Crystal record: Gd2RhGa8 (P4/mmm)

The starting structure is that of Sm2CoGa8 (P4/mmm), with Sm replaced by Gd, and Co replaced by Rh.

Method
VASP relaxed the atoms and the lattice in PBE+U, with PBE PAW potentials (Ga_d, Rh_pv, Gd), a 520 eV cutoff, Gaussian smearing of 0.1 eV, U = 6 eV on Gd f and 4×4×3 k-points along the computed cell's own vectors. The spins are collinear and spin–orbit coupling is left out, so no moment has an orbital part. An atom's moment is the part within a sphere round it, so the atoms' moments needn't add up to the cell's. In a test, a search of spin orders like the one below ended with antiparallel spins for three in four known antiferromagnets, and with parallel ones for seven in eight ferromagnets.

Computing times, on virtual CPUs of a shared Intel Xeon server
Method | k-points | Work | Runs | Total CPU time
PBE+U (VASP) | 4×4×3 | 1 cell of 22 atoms, relaxed | 9 | 17 h
A total includes any relaxation, mostly from another method's geometry, and further runs for band edges, spin states, other properties or references, whose cells and meshes can differ.

The PBE+U formation energy is against the pure elements, each relaxed by the same method, and has no fitted corrections. In a test on known compounds, such values lay typically 0.05 eV per atom from measured enthalpies, and over 0.18 in one case of ten. It doesn't show whether the crystal is stable against other compounds.

Structure
The crystal is tetragonal (P4/mmm). Its 22-atom cell in POSCAR format:
Gd2RhGa8
1.0
-4.3406 -4.3406 0
-4.3406 4.3406 0
0 0 -11.2436
Ga Rh Gd
16 2 4
Direct
0.75 0.75 0.1217
0.75 0.25 0.1217
0.75 0.75 0.8783
0.75 0.25 0.8783
0.75 0.75 0.5
0.75 0.25 0.5
0.5 0 0.3052
0.5 0 0.6948
0.25 0.25 0.1217
0.25 0.75 0.1217
0.25 0.25 0.8783
0.25 0.75 0.8783
0.25 0.25 0.5
0.25 0.75 0.5
0 0.5 0.3052
0 0.5 0.6948
0 0 0
0.5 0.5 0
0 0 0.3079
0 0 0.6921
0.5 0.5 0.3079
0.5 0.5 0.6921

Spin moments in μB, in the same order of atoms:
PBE+U: 0.00 0.00 0.00 0.00 0.00 0.00 0.00 0.00 0.00 0.00 0.00 0.00 0.00 0.00 0.00 0.00 0.00 0.00 6.91 −6.91 −6.91 6.91

Results
Net spin moment of the 22-atom cell: PBE+U gives 0.00 μB
Formation energy: PBE+U gives −0.541 eV/atom
Volume: PBE+U gives 19.26 Å³ per atom

In PBE+U the state given has antiparallel spins that cancel, and no gap or one of under 0.1 eV. Its spins started with sizes of 7 μB on Gd. The cell was doubled to hold this order. The crystal was first relaxed from a start with parallel spins, and two other patterns of signs were then tried at that geometry. The lower lay 7 meV per atom of Gd below the first state, so it was relaxed in its turn and is the one given. The first had parallel spins, with a net moment of 28.20 μB for this cell. So small a difference leaves the true order open. The relaxation kept the symmetry of the atoms and their starting spins. Any distortions of under 0.02 Å were then averaged out.